Computed properties of Na3TaS4 (P-43m)

This crystal was built from Cu3TaS4 (P-43m) by replacing Cu by Na.

We optimised the atoms and lattice with plane-wave PBEsol in VASP, keeping the symmetry. We then ran the hybrid HSE06 (VASP) and MS2 (GPAW) on the result. For comparison we relaxed it with the machine-learned potential MACE-MPA-0.

Computing times, on virtual CPUs of a shared Intel Xeon server
Method | k-points | One run
PBEsol (VASP) | 5×5×5 | not given
MS2 (GPAW) | 5×5×5 | 3.2 min on 2 CPUs
HSE06 (VASP) | 3×3×3 | not given
MACE-MPA-0 | n/a | under 1 s on 1 CPU
One run is the wall time to compute the 8-atom cell from scratch, at fixed geometry with those k-points, plus any analysis of its bands, orbitals and charges, which differs between methods.

The formation energy's elemental references include the S8 molecule.

The crystal is cubic (P-43m). Its primitive cell in extended XYZ format, in Å:
8
Lattice="6.8766 0 0 0 6.8766 0 0 0 6.8766" pbc="T T T"
S 1.315 5.562 5.562
S 5.562 5.562 1.315
S 5.562 1.315 5.562
S 1.315 1.315 1.315
Na 0 0 3.438
Na 0 3.438 0
Na 3.438 0 0
Ta 0 0 0

Property | Method and value
Band gap (eV) | PBEsol gives 3.24, HSE06 gives 4.28, MS2 gives 3.55
Formation energy (eV/atom) | PBEsol gives −1.070, MACE-MPA-0 gives −1.081
Volume per atom (Å³) | PBEsol gives 40.65, MACE-MPA-0 gives 40.96
Mean static permittivity | PBEsol gives 3.2
Bulk modulus (GPa) | PBEsol gives 9, MACE-MPA-0 gives 7
Long-wavelength refractive index | PBEsol gives 1.52
Shear modulus (GPa) | PBEsol gives 4, MACE-MPA-0 gives 3
Debye temperature from elasticity (K) | PBEsol gives 139, MACE-MPA-0 gives 113

In PBEsol the gap is indirect; the valence edge is mainly S p; the conduction edge is mainly Ta d.

At 0 K, PBEsol finds no imaginary vibration at the zone centre, though MACE-MPA-0 finds a vibration that is very soft or unstable.